Relaxed structures from a DFT study of C on Si's site in GeSi (F-43m); ordered model, neutral

They can include metastable forms, forms that only their symmetry keeps from distorting, and reference structures, such as a clean host or a free molecule. Many lattices were held, and may come from another functional.

A supercell with the defect (1 C, 32 Ge and 31 Si atoms), relaxed in r2SCAN:
64
Lattice="0 11.1066 0 -11.1066 0 0 0 0 11.1066" pbc="T T T"
Ge -5.58 5.527 0.002
Ge -2.749 8.358 0.002
Ge -10.939 0.168 0.166
Ge -8.497 2.611 0.167
C -9.719 1.388 1.389
Si -4.165 1.388 1.389
Si -6.996 4.111 1.399
Si -1.335 4.111 1.379
Si -9.719 6.941 1.389
Si -4.165 6.941 1.389
Si -6.996 9.771 1.379
Si -1.335 9.771 1.399
Ge -8.497 0.167 2.609
Ge -10.939 2.61 2.609
Ge -5.552 2.78 2.779
Ge -2.749 5.527 2.773
Ge -8.327 5.554 2.779
Ge -0.002 8.33 2.779
Ge -5.58 8.357 2.773
Ge -2.777 11.105 2.779
Si -6.996 1.398 4.112
Si -1.335 1.378 4.112
Si -9.709 4.111 4.112
Si -9.729 9.771 4.112
Si -4.161 4.164 4.165
Si -6.943 6.946 4.165
Si -1.388 6.936 4.164
Si -4.17 9.719 4.165
Ge -5.58 0.003 5.526
Ge -2.749 2.774 5.526
Ge -11.103 5.527 5.526
Ge -8.332 8.358 5.526
Ge -8.327 2.78 5.553
Ge -5.552 5.555 5.554
Ge -2.777 8.329 5.554
Ge -0.002 11.105 5.553
Si -9.719 1.388 6.942
Si -4.166 1.388 6.942
Si -6.943 4.164 6.947
Si -1.388 4.164 6.937
Si -9.719 6.941 6.942
Si -4.165 6.941 6.942
Si -6.943 9.719 6.937
Si -1.388 9.719 6.947
Ge -0.002 2.78 8.329
Ge -2.777 5.555 8.328
Ge -5.552 8.329 8.328
Ge -8.327 11.105 8.329
Ge -2.749 0.003 8.356
Ge -5.58 2.774 8.357
Ge -8.332 5.527 8.356
Ge -11.103 8.357 8.357
Si -4.17 4.164 9.72
Si -6.943 6.937 9.72
Si -1.388 6.946 9.72
Si -4.161 9.719 9.72
Si -6.996 1.378 9.772
Si -1.335 1.398 9.772
Si -9.729 4.111 9.772
Si -9.709 9.771 9.772
Ge -2.777 2.78 11.104
Ge -0.002 5.554 11.104
Ge -8.327 8.33 11.104
Ge -5.552 11.105 11.104

A supercell with the defect (1 C, 108 Ge and 107 Si atoms), relaxed in r2SCAN:
216
Lattice="0 16.6599 0 -16.6599 0 0 0 0 16.6599" pbc="T T T"
Ge -5.55 0.002 0.002
Ge -8.332 2.775 0.001
Ge -11.149 5.511 0.005
Ge -5.551 5.552 0.001
Ge -13.885 8.328 0.001
Ge -8.341 8.319 0.003
Ge -2.774 8.329 0.001
Ge -16.658 11.109 0.002
Ge -11.108 11.109 0.001
Ge -5.541 11.118 0.003
Ge -8.331 13.886 0.001
Ge -2.734 13.926 0.004
Ge -16.487 0.173 0.173
Ge -14.056 2.603 0.173
C -15.273 1.387 1.39
Si -9.725 1.388 1.388
Si -4.159 1.388 1.389
Si -12.558 4.102 1.4
Si -1.326 4.102 1.377
Si -6.942 4.163 1.389
Si -15.272 6.935 1.388
Si -9.743 6.917 1.389
Si -4.141 6.917 1.389
Si -12.497 9.718 1.389
Si -6.942 9.718 1.389
Si -1.387 9.718 1.389
Si -15.272 12.501 1.389
Si -9.743 12.519 1.389
Si -4.141 12.519 1.389
Si -12.558 15.334 1.377
Si -6.942 15.273 1.389
Si -1.328 15.332 1.399
Ge -14.056 0.173 2.604
Ge -16.487 2.604 2.604
Ge -8.332 0.002 2.774
Ge -11.109 2.78 2.779
Ge -5.55 2.775 2.774
Ge -2.734 5.511 2.771
Ge -13.88 5.551 2.779
Ge -8.331 5.551 2.776
Ge -16.658 8.328 2.774
Ge -11.109 8.329 2.776
Ge -5.542 8.319 2.773
Ge -13.885 11.109 2.774
Ge -8.341 11.118 2.773
Ge -2.774 11.109 2.775
Ge -11.149 13.926 2.771
Ge -5.551 13.886 2.776
Ge -0.003 13.886 2.779
Ge -2.774 16.657 2.779
Si -12.558 1.399 4.103
Si -1.328 1.378 4.104
Si -15.26 4.102 4.103
Si -15.282 15.332 4.104
Si -6.942 1.388 4.163
Si -9.719 4.165 4.166
Si -4.155 4.159 4.159
Si -12.495 6.941 4.166
Si -6.94 6.939 4.163
Si -1.383 6.93 4.159
Si -15.272 9.718 4.163
Si -9.721 9.72 4.163
Si -4.163 9.716 4.163
Si -12.501 12.505 4.159
Si -6.944 12.497 4.163
Si -1.389 12.495 4.166
Si -9.729 15.277 4.159
Si -4.165 15.271 4.166
Ge -11.149 0.006 5.51
Ge -2.734 2.773 5.511
Ge -16.654 5.511 5.51
Ge -5.548 5.549 5.548
Ge -2.772 8.324 5.548
Ge -11.111 11.112 5.548
Ge -13.887 13.926 5.511
Ge -8.335 13.888 5.548
Ge -5.551 0.001 5.551
Ge -13.88 2.78 5.551
Ge -8.331 2.776 5.551
Ge -11.106 5.554 5.554
Ge -13.884 8.329 5.551
Ge -8.329 8.331 5.551
Ge -5.554 11.106 5.551
Ge 0.001 11.109 5.551
Ge -2.777 13.883 5.554
Ge -0.003 16.657 5.55
Si -15.272 1.388 6.935
Si -9.743 1.388 6.917
Si -4.141 1.388 6.918
Si -12.495 4.165 6.942
Si -6.94 4.162 6.94
Si -1.383 4.159 6.932
Si -15.272 6.917 6.917
Si -9.718 6.942 6.942
Si -4.163 6.94 6.94
Si -12.498 9.72 6.94
Si -6.942 9.718 6.941
Si -1.386 9.716 6.94
Si -15.272 12.519 6.918
Si -9.72 12.496 6.94
Si -4.166 12.494 6.942
Si -12.501 15.277 6.932
Si -6.944 15.274 6.94
Si -1.389 15.271 6.942
Ge -13.885 0.002 8.327
Ge -8.341 0.004 8.318
Ge -2.774 0.001 8.328
Ge -16.658 2.775 8.327
Ge -11.108 2.776 8.328
Ge -5.541 2.774 8.318
Ge -2.772 5.549 8.324
Ge -13.884 5.552 8.328
Ge -8.329 5.552 8.33
Ge -16.656 8.319 8.318
Ge -11.108 8.331 8.33
Ge -5.552 8.329 8.329
Ge -13.886 11.118 8.318
Ge -8.33 11.108 8.329
Ge -2.774 11.106 8.33
Ge -11.111 13.888 8.324
Ge -5.554 13.886 8.33
Ge 0.001 13.886 8.328
Si -12.497 1.388 9.718
Si -6.942 1.388 9.719
Si -1.387 1.388 9.719
Si -15.272 4.163 9.718
Si -9.721 4.162 9.72
Si -4.163 4.162 9.717
Si -12.498 6.939 9.72
Si -6.942 6.941 9.718
Si -1.386 6.939 9.717
Si -15.272 9.718 9.719
Si -9.719 9.718 9.719
Si -4.165 9.718 9.719
Si -12.498 12.497 9.717
Si -6.942 12.495 9.719
Si -1.386 12.497 9.721
Si -15.272 15.273 9.719
Si -9.721 15.274 9.717
Si -4.163 15.274 9.721
Ge -16.658 0.002 11.109
Ge -11.109 0.001 11.108
Ge -5.542 0.004 11.118
Ge -13.885 2.775 11.109
Ge -8.341 2.773 11.117
Ge -2.774 2.776 11.108
Ge -11.111 5.549 11.112
Ge -5.554 5.552 11.106
Ge 0.001 5.551 11.108
Ge -13.886 8.319 11.117
Ge -8.33 8.33 11.107
Ge -2.774 8.331 11.106
Ge -16.656 11.118 11.118
Ge -11.108 11.106 11.106
Ge -5.552 11.108 11.107
Ge -13.884 13.886 11.108
Ge -8.329 13.886 11.106
Ge -2.772 13.888 11.112
Si -15.272 1.388 12.502
Si -9.743 1.388 12.519
Si -4.141 1.388 12.519
Si -12.501 4.159 12.506
Si -6.944 4.162 12.497
Si -1.389 4.165 12.495
Si -15.272 6.917 12.519
Si -9.72 6.94 12.497
Si -4.166 6.942 12.495
Si -12.498 9.716 12.497
Si -6.942 9.718 12.496
Si -1.386 9.72 12.497
Si -15.272 12.519 12.519
Si -9.718 12.494 12.495
Si -4.163 12.496 12.497
Si -12.495 15.271 12.495
Si -6.94 15.274 12.497
Si -1.383 15.277 12.506
Ge -8.331 0.001 13.885
Ge -2.734 0.006 13.926
Ge -11.149 2.771 13.925
Ge -5.551 2.776 13.885
Ge -0.002 2.78 13.885
Ge -13.888 5.511 13.925
Ge -8.335 5.549 13.887
Ge -2.777 5.554 13.882
Ge -11.111 8.325 13.887
Ge -5.554 8.331 13.885
Ge 0.001 8.329 13.885
Ge -13.884 11.109 13.885
Ge -8.329 11.106 13.885
Ge -2.772 11.112 13.887
Ge -16.654 13.926 13.926
Ge -11.106 13.883 13.882
Ge -5.548 13.888 13.887
Ge -13.88 16.657 13.885
Si -12.558 1.377 15.334
Si -6.942 1.388 15.274
Si -1.326 1.399 15.334
Si -15.283 4.102 15.334
Si -9.729 4.159 15.278
Si -4.165 4.165 15.271
Si -12.501 6.931 15.278
Si -6.944 6.939 15.275
Si -1.389 6.941 15.271
Si -15.272 9.718 15.274
Si -9.721 9.716 15.275
Si -4.163 9.72 15.275
Si -12.495 12.495 15.271
Si -6.94 12.497 15.275
Si -1.383 12.505 15.277
Si -15.26 15.334 15.334
Si -9.719 15.271 15.271
Si -4.155 15.277 15.277
Ge -2.774 2.78 16.656
Ge -0.002 5.551 16.656
Ge -13.88 13.886 16.656
Ge -11.109 16.657 16.656

A supercell with the defect (1 C, 32 Ge and 31 Si atoms), relaxed in HSE06 with r2SCAN's correction to the forces for the k-mesh:
64
Lattice="0 11.0927 0 -11.0927 0 0 0 0 11.0927" pbc="T T T"
Ge -5.573 5.519 0.002
Ge -2.745 8.348 0.003
Ge -10.921 0.172 0.17
Ge -8.49 2.603 0.171
C -9.707 1.385 1.388
Si -4.161 1.386 1.387
Si -6.989 4.104 1.396
Si -1.332 4.104 1.378
Si -9.707 6.932 1.387
Si -4.161 6.932 1.387
Si -6.989 9.761 1.378
Si -1.332 9.761 1.396
Ge -8.49 0.171 2.602
Ge -10.921 2.603 2.602
Ge -5.546 2.776 2.775
Ge -8.316 5.547 2.775
Ge -2.745 5.519 2.769
Ge -5.573 8.348 2.769
Ge -0.002 8.32 2.775
Ge -2.773 11.091 2.775
Si -6.989 1.395 4.105
Si -1.332 1.377 4.106
Si -9.698 4.104 4.105
Si -9.716 9.76 4.106
Si -4.156 4.158 4.16
Si -6.935 6.937 4.16
Si -1.386 6.927 4.16
Si -4.165 9.706 4.16
Ge -5.573 0.004 5.518
Ge -8.317 2.776 5.546
Ge -2.745 2.771 5.518
Ge -11.089 5.519 5.518
Ge -5.544 5.548 5.547
Ge -8.322 8.348 5.518
Ge -2.773 8.319 5.547
Ge -0.002 11.091 5.546
Si -9.707 1.386 6.934
Si -4.161 1.386 6.934
Si -6.935 4.158 6.938
Si -1.386 4.158 6.929
Si -9.707 6.932 6.934
Si -4.16 6.932 6.934
Si -6.935 9.706 6.929
Si -1.386 9.706 6.939
Ge -2.745 0.004 8.346
Ge -5.573 2.771 8.347
Ge -0.002 2.777 8.319
Ge -8.322 5.519 8.347
Ge -2.773 5.548 8.318
Ge -11.089 8.348 8.346
Ge -5.544 8.319 8.318
Ge -8.316 11.091 8.319
Si -4.165 4.158 9.708
Si -6.935 6.928 9.708
Si -1.386 6.937 9.708
Si -4.156 9.706 9.708
Si -6.989 1.377 9.762
Si -1.332 1.395 9.762
Si -9.716 4.104 9.762
Si -9.698 9.761 9.762
Ge -2.773 2.776 11.09
Ge -0.002 5.547 11.09
Ge -8.317 8.32 11.09
Ge -5.546 11.091 11.09

A supercell with the defect (1 C, 32 Ge and 31 Si atoms), relaxed in PBEsol with r2SCAN's correction to the forces for the k-mesh:
64
Lattice="0 11.1205 0 -11.1205 0 0 0 0 11.1205" pbc="T T T"
Ge -5.588 5.532 0.004
Ge -2.751 8.37 0.003
Ge -10.947 0.174 0.172
Ge -8.515 2.606 0.174
C -9.732 1.388 1.392
Si -4.17 1.39 1.391
Si -7.008 4.112 1.399
Si -1.334 4.113 1.382
Si -4.171 6.95 1.391
Si -9.731 6.95 1.391
Si -7.008 9.787 1.382
Si -1.334 9.787 1.397
Ge -8.512 0.174 2.606
Ge -10.947 2.608 2.606
Ge -5.559 2.783 2.782
Ge -2.751 5.532 2.776
Ge -8.337 5.561 2.782
Ge -0.002 8.341 2.782
Ge -5.588 8.369 2.776
Ge -2.779 11.119 2.782
Si -7.008 1.398 4.114
Si -1.334 1.382 4.114
Si -9.723 4.113 4.114
Si -9.738 9.786 4.114
Si -4.166 4.169 4.17
Si -1.39 6.945 4.17
Si -6.951 6.954 4.17
Si -4.176 9.731 4.17
Ge -5.588 0.004 5.531
Ge -2.751 2.777 5.531
Ge -11.116 5.532 5.531
Ge -8.343 8.369 5.531
Ge -8.337 2.784 5.56
Ge -5.559 5.562 5.561
Ge -2.781 8.34 5.561
Ge -0.002 11.119 5.56
Si -1.39 4.169 6.946
Si -6.951 9.731 6.946
Si -9.731 1.39 6.95
Si -4.171 1.389 6.951
Si -6.952 4.169 6.956
Si -9.731 6.95 6.951
Si -4.171 6.95 6.951
Si -1.39 9.731 6.956
Ge -0.002 2.783 8.339
Ge -2.781 5.562 8.339
Ge -5.559 8.34 8.339
Ge -8.337 11.119 8.339
Ge -2.751 0.004 8.368
Ge -5.588 2.777 8.369
Ge -8.344 5.532 8.369
Ge -11.116 8.37 8.368
Si -4.176 4.169 9.732
Si -6.952 6.945 9.732
Si -1.39 6.954 9.732
Si -4.166 9.731 9.732
Si -7.009 1.381 9.789
Si -1.334 1.398 9.788
Si -9.74 4.112 9.789
Si -9.723 9.787 9.788
Ge -2.78 2.784 11.117
Ge -0.002 5.561 11.118
Ge -8.337 8.341 11.117
Ge -5.559 11.119 11.118
